Relaxed structures: NaVSe2

In NaVSe2, every Na atom was replaced by Li, Cu or Ag. Each began in the structure of NaVSe2, and the atoms and the lattice relaxed within its symmetry.

AgVSe2 (R-3m), spin-polarized, not the ground state, unstable to distortion according to a learned potential, relaxed in PBEsol:
{"group": "R-3m", "cell": {"a": 3.561, "c": 20.68}, "sites": [["Ag", "3b", 0, 0, 0.5], ["Se", "6c", 0, 0, 0.2609], ["V", "3a", 0, 0, 0]]}

CuVSe2 (R-3m), held on the lattice of NaVSe2, spin-polarized, relaxed in PBEsol:
{"group": "R-3m", "cell": {"a": 3.708, "c": 20.409}, "sites": [["Cu", "3b", 0, 0, 0.5], ["Se", "6c", 0, 0, 0.2561], ["V", "3a", 0, 0, 0]]}
